Relaxed structures: Rb2WOCl5

In Rb2WOCl5, every Rb atom was replaced by Na, K or Cs. Each began in the structure of Rb2WOCl5, and the atoms and the lattice relaxed within its symmetry.

Rb2WOCl5 (I4mm), relaxed in HSEsol:
{"group": "I4mm", "cell": {"a": 6.892, "c": 9.963}, "sites": [["Cl", "2a", 0, 0, 0.5163], ["Cl", "8c", 0.2414, 0.2414, 0.7478], ["O", "2a", 0, 0, 0.9406], ["Rb", "4b", 0, 0.5, 0.4987], ["W", "2a", 0, 0, 0.7708]]}

Na2WOCl5 (I4mm), unstable to distortion according to a learned potential, relaxed in PBEsol:
{"group": "I4mm", "cell": {"a": 6.739, "c": 9.835}, "sites": [["Cl", "2a", 0, 0, 0.4964], ["Cl", "8c", 0.2477, 0.2477, 0.7276], ["Na", "4b", 0, 0.5, 0.0648], ["O", "2a", 0, 0, 0.9269], ["W", "2a", 0, 0, 0.7531]]}

Na2WOCl5 (I4mm), unstable to distortion according to a learned potential, relaxed in HSEsol:
{"group": "I4mm", "cell": {"a": 6.73, "c": 9.988}, "sites": [["Cl", "2a", 0, 0, 0.4991], ["Cl", "8c", 0.247, 0.247, 0.7265], ["Na", "4b", 0, 0.5, 0.0692], ["O", "2a", 0, 0, 0.9209], ["W", "2a", 0, 0, 0.752]]}

Na2WOCl5 (I4mm), unstable to distortion according to a learned potential, relaxed in HSE06:
{"group": "I4mm", "cell": {"a": 6.898, "c": 10.529}, "sites": [["Cl", "2a", 0, 0, 0.5042], ["Cl", "8c", 0.2434, 0.2434, 0.7225], ["Na", "4b", 0, 0.5, 0.0856], ["O", "2a", 0, 0, 0.9056], ["W", "2a", 0, 0, 0.7453]]}

K2WOCl5 (I4mm), unstable to distortion according to a learned potential, relaxed in PBEsol:
{"group": "I4mm", "cell": {"a": 6.827, "c": 9.596}, "sites": [["Cl", "2a", 0, 0, 0.5085], ["Cl", "8c", 0.2445, 0.2445, 0.7471], ["K", "4b", 0, 0.5, 0.4991], ["O", "2a", 0, 0, 0.95], ["W", "2a", 0, 0, 0.7713]]}

K2WOCl5 (I4mm), unstable to distortion according to a learned potential, relaxed in HSEsol:
{"group": "I4mm", "cell": {"a": 6.811, "c": 9.647}, "sites": [["Cl", "2a", 0, 0, 0.5102], ["Cl", "8c", 0.2439, 0.2439, 0.7472], ["K", "4b", 0, 0.5, 0.4993], ["O", "2a", 0, 0, 0.947], ["W", "2a", 0, 0, 0.7717]]}

K2WOCl5 (I4mm), unstable to distortion according to a learned potential, relaxed in HSE06:
{"group": "I4mm", "cell": {"a": 6.969, "c": 9.856}, "sites": [["Cl", "2a", 0, 0, 0.5128], ["Cl", "8c", 0.2403, 0.2403, 0.7475], ["K", "4b", 0, 0.5, 0.0001], ["O", "2a", 0, 0, 0.9427], ["W", "2a", 0, 0, 0.7707]]}

Cs2WOCl5 (I4mm), relaxed in PBEsol:
{"group": "I4mm", "cell": {"a": 7.052, "c": 10.382}, "sites": [["Cl", "2a", 0, 0, 0.524], ["Cl", "8c", 0.2373, 0.2373, 0.748], ["Cs", "4b", 0, 0.5, 0.4984], ["O", "2a", 0, 0, 0.9343], ["W", "2a", 0, 0, 0.7693]]}

Cs2WOCl5 (I4mm), relaxed in HSEsol:
{"group": "I4mm", "cell": {"a": 7.048, "c": 10.434}, "sites": [["Cl", "2a", 0, 0, 0.5255], ["Cl", "8c", 0.2364, 0.2364, 0.7482], ["Cs", "4b", 0, 0.5, 0.4984], ["O", "2a", 0, 0, 0.9317], ["W", "2a", 0, 0, 0.7697]]}

Cs2WOCl5 (I4mm), relaxed in HSE06:
{"group": "I4mm", "cell": {"a": 7.263, "c": 10.691}, "sites": [["Cl", "2a", 0, 0, 0.5288], ["Cl", "8c", 0.2312, 0.2312, 0.7484], ["Cs", "4b", 0, 0.5, 0.4989], ["O", "2a", 0, 0, 0.9273], ["W", "2a", 0, 0, 0.769]]}

K2WOCl5 (I4mm), held on the lattice of Rb2WOCl5, relaxed in r2SCAN:
{"group": "I4mm", "cell": {"a": 6.981, "c": 9.996}, "sites": [["Cl", "2a", 0, 0, 0.5144], ["Cl", "8c", 0.2409, 0.2409, 0.7479], ["K", "4b", 0, 0.5, 0.4995], ["O", "2a", 0, 0, 0.941], ["W", "2a", 0, 0, 0.7705]]}

K2WOCl5 (I4mm), held on the lattice of Rb2WOCl5, relaxed in PBEsol:
{"group": "I4mm", "cell": {"a": 6.905, "c": 9.922}, "sites": [["Cl", "2a", 0, 0, 0.5143], ["Cl", "8c", 0.2421, 0.2421, 0.7472], ["K", "4b", 0, 0.5, 0], ["O", "2a", 0, 0, 0.943], ["W", "2a", 0, 0, 0.7703]]}

K2WOCl5 (I4mm), held on the lattice of Rb2WOCl5, relaxed in HSEsol:
{"group": "I4mm", "cell": {"a": 6.892, "c": 9.963}, "sites": [["Cl", "2a", 0, 0, 0.5158], ["Cl", "8c", 0.2414, 0.2414, 0.7474], ["K", "4b", 0, 0.5, 0.0001], ["O", "2a", 0, 0, 0.9404], ["W", "2a", 0, 0, 0.7707]]}

K2WOCl5 (I4mm), held on the lattice of Rb2WOCl5, relaxed in HSE06:
{"group": "I4mm", "cell": {"a": 7.072, "c": 10.202}, "sites": [["Cl", "2a", 0, 0, 0.5189], ["Cl", "8c", 0.2372, 0.2372, 0.7476], ["K", "4b", 0, 0.5, 0.001], ["O", "2a", 0, 0, 0.9357], ["W", "2a", 0, 0, 0.7697]]}
